Relaxed structures: Rb3MnH5

In Rb3MnH5, one Mn atom in 4 was replaced by Cr or Co. All runs used one cell of 36 atoms, in which the atoms and the lattice relaxed.

Rb3MnH5 (I4/mcm), spin-polarized, not the ground state, relaxed in r2SCAN:
{"group": "I4/mcm", "cell": {"a": 7.91, "c": 12.043}, "sites": [["H", "4c", 0, 0, 0], ["H", "16l", 0.125, 0.375, 0.3393], ["Mn", "4b", 0, 0.5, 0.25], ["Rb", "4a", 0, 0, 0.25], ["Rb", "8h", 0.1815, 0.3185, 0]]}

Rb3MnH5 (I4/mcm), spin-polarized, not the ground state, relaxed in PBEsol:
{"group": "I4/mcm", "cell": {"a": 7.803, "c": 11.853}, "sites": [["H", "4c", 0, 0, 0], ["H", "16l", 0.1247, 0.3753, 0.3397], ["Mn", "4b", 0, 0.5, 0.25], ["Rb", "4a", 0, 0, 0.25], ["Rb", "8h", 0.1812, 0.3188, 0]]}

Rb3MnH5 (I4/mcm), spin-polarized, not the ground state, relaxed in r2SCAN+rVV10:
{"group": "I4/mcm", "cell": {"a": 7.813, "c": 11.957}, "sites": [["H", "4c", 0, 0, 0], ["H", "16l", 0.1266, 0.3734, 0.3395], ["Mn", "4b", 0, 0.5, 0.25], ["Rb", "4a", 0, 0, 0.25], ["Rb", "8h", 0.1805, 0.3195, 0]]}

Cr substituting for Mn in Rb3MnH5 (I4/mcm), 1 in 4, spin-polarized, not the ground state, relaxed in r2SCAN:
{"group": "P-42m", "cell": {"a": 7.883, "c": 12.144}, "sites": [["Cr", "1c", 0, 0, 0.5], ["H", "4m", 0, 0.5, 0.2497], ["H", "4n", 0.1166, 0.1166, 0.4016], ["H", "4n", 0.1258, 0.1258, 0.0882], ["H", "4n", 0.3742, 0.3742, 0.588], ["H", "4n", 0.375, 0.375, 0.9111], ["Mn", "1a", 0, 0, 0], ["Mn", "1b", 0.5, 0.5, 0.5], ["Mn", "1d", 0.5, 0.5, 0], ["Rb", "2e", 0, 0.5, 0], ["Rb", "2f", 0, 0.5, 0.5], ["Rb", "4n", 0.1814, 0.1814, 0.7528], ["Rb", "4n", 0.3181, 0.3181, 0.2496]]}

Cr substituting for Mn in Rb3MnH5 (I4/mcm), 1 in 4, spin-polarized, not the ground state, relaxed in PBEsol:
{"group": "P-42m", "cell": {"a": 7.772, "c": 11.962}, "sites": [["Cr", "1c", 0, 0, 0.5], ["H", "4m", 0, 0.5, 0.2496], ["H", "4n", 0.1154, 0.1154, 0.3999], ["H", "4n", 0.1255, 0.1255, 0.0884], ["H", "4n", 0.3748, 0.3748, 0.5884], ["H", "4n", 0.3753, 0.3753, 0.9108], ["Mn", "1a", 0, 0, 0], ["Mn", "1b", 0.5, 0.5, 0.5], ["Mn", "1d", 0.5, 0.5, 0], ["Rb", "2e", 0, 0.5, 0], ["Rb", "2f", 0, 0.5, 0.5], ["Rb", "4n", 0.1811, 0.1811, 0.753], ["Rb", "4n", 0.3182, 0.3182, 0.2495]]}

Cr substituting for Mn in Rb3MnH5 (I4/mcm), 1 in 4, spin-polarized, not the ground state, relaxed in r2SCAN+rVV10:
{"group": "P-42m", "cell": {"a": 7.785, "c": 12.061}, "sites": [["Cr", "1c", 0, 0, 0.5], ["H", "4m", 0, 0.5, 0.2498], ["H", "4n", 0.1182, 0.1182, 0.4013], ["H", "4n", 0.1274, 0.1274, 0.0884], ["H", "4n", 0.3725, 0.3725, 0.5882], ["H", "4n", 0.3734, 0.3734, 0.9108], ["Mn", "1a", 0, 0, 0], ["Mn", "1b", 0.5, 0.5, 0.5], ["Mn", "1d", 0.5, 0.5, 0], ["Rb", "2e", 0, 0.5, 0], ["Rb", "2f", 0, 0.5, 0.5], ["Rb", "4n", 0.1805, 0.1805, 0.753], ["Rb", "4n", 0.3192, 0.3192, 0.2497]]}

Co substituting for Mn in Rb3MnH5 (I4/mcm), 1 in 4, spin-polarized, not the ground state, relaxed in r2SCAN:
{"group": "P-42m", "cell": {"a": 7.892, "c": 11.929}, "sites": [["Co", "1c", 0, 0, 0.5], ["H", "4m", 0, 0.5, 0.2517], ["H", "4n", 0.1186, 0.1186, 0.4179], ["H", "4n", 0.125, 0.125, 0.0905], ["H", "4n", 0.3747, 0.3747, 0.5893], ["H", "4n", 0.3747, 0.3747, 0.9097], ["Mn", "1a", 0, 0, 0], ["Mn", "1b", 0.5, 0.5, 0.5], ["Mn", "1d", 0.5, 0.5, 0], ["Rb", "2e", 0, 0.5, 0], ["Rb", "2f", 0, 0.5, 0.5], ["Rb", "4n", 0.1791, 0.1791, 0.7443], ["Rb", "4n", 0.3179, 0.3179, 0.2507]]}

Co substituting for Mn in Rb3MnH5 (I4/mcm), 1 in 4, spin-polarized, not the ground state, relaxed in PBEsol:
{"group": "P-42m", "cell": {"a": 7.786, "c": 11.736}, "sites": [["Co", "1c", 0, 0, 0.5], ["H", "4m", 0, 0.5, 0.2517], ["H", "4n", 0.1183, 0.1183, 0.4185], ["H", "4n", 0.1245, 0.1245, 0.091], ["H", "4n", 0.375, 0.375, 0.9094], ["H", "4n", 0.3751, 0.3751, 0.5898], ["Mn", "1a", 0, 0, 0], ["Mn", "1b", 0.5, 0.5, 0.5], ["Mn", "1d", 0.5, 0.5, 0], ["Rb", "2e", 0, 0.5, 0], ["Rb", "2f", 0, 0.5, 0.5], ["Rb", "4n", 0.1789, 0.1789, 0.7438], ["Rb", "4n", 0.3183, 0.3183, 0.2505]]}

Co substituting for Mn in Rb3MnH5 (I4/mcm), 1 in 4, spin-polarized, not the ground state, relaxed in r2SCAN+rVV10:
{"group": "P-42m", "cell": {"a": 7.793, "c": 11.843}, "sites": [["Co", "1c", 0, 0, 0.5], ["H", "4m", 0, 0.5, 0.2517], ["H", "4n", 0.1202, 0.1202, 0.4177], ["H", "4n", 0.1266, 0.1266, 0.0908], ["H", "4n", 0.373, 0.373, 0.5895], ["H", "4n", 0.373, 0.373, 0.9094], ["Mn", "1a", 0, 0, 0], ["Mn", "1b", 0.5, 0.5, 0.5], ["Mn", "1d", 0.5, 0.5, 0], ["Rb", "2e", 0, 0.5, 0], ["Rb", "2f", 0, 0.5, 0.5], ["Rb", "4n", 0.1782, 0.1782, 0.7443], ["Rb", "4n", 0.3187, 0.3187, 0.2509]]}
